Relaxed structures: HfC

In HfC, every C atom was replaced by B or N. Each began in the structure of HfC, and the atoms and the lattice relaxed within its symmetry.

HfB (Fm-3m), relaxed in PBE+SOC (VASP):
{"group": "Fm-3m", "cell": {"a": 4.833}, "sites": [["B", "4b", 0, 0, 0.5], ["Hf", "4a", 0, 0, 0]]}

HfB (Fm-3m), relaxed in BLYP (SIESTA):
{"group": "Fm-3m", "cell": {"a": 4.893}, "sites": [["B", "4b", 0, 0, 0.5], ["Hf", "4a", 0, 0, 0]]}

HfN (Fm-3m), relaxed in PBE+SOC (VASP):
{"group": "Fm-3m", "cell": {"a": 4.535}, "sites": [["Hf", "4a", 0, 0, 0], ["N", "4b", 0, 0, 0.5]]}

HfN (Fm-3m), relaxed in BLYP (SIESTA):
{"group": "Fm-3m", "cell": {"a": 4.603}, "sites": [["Hf", "4a", 0, 0, 0], ["N", "4b", 0, 0, 0.5]]}

HfN (Fm-3m), held on the lattice of HfC, relaxed in PBEsol (our DFT code):
{"group": "Fm-3m", "cell": {"a": 4.607}, "sites": [["Hf", "4a", 0, 0, 0], ["N", "4b", 0, 0, 0.5]]}

HfN (Fm-3m), held on the lattice of HfC, relaxed in PBE+SOC (VASP):
{"group": "Fm-3m", "cell": {"a": 4.646}, "sites": [["Hf", "4a", 0, 0, 0], ["N", "4b", 0, 0, 0.5]]}

HfN (Fm-3m), held on the lattice of HfC, relaxed in r2SCAN (our DFT code):
{"group": "Fm-3m", "cell": {"a": 4.64}, "sites": [["Hf", "4a", 0, 0, 0], ["N", "4b", 0, 0, 0.5]]}

HfN (Fm-3m), held on the lattice of HfC, relaxed in BLYP (SIESTA):
{"group": "Fm-3m", "cell": {"a": 4.705}, "sites": [["Hf", "4a", 0, 0, 0], ["N", "4b", 0, 0, 0.5]]}
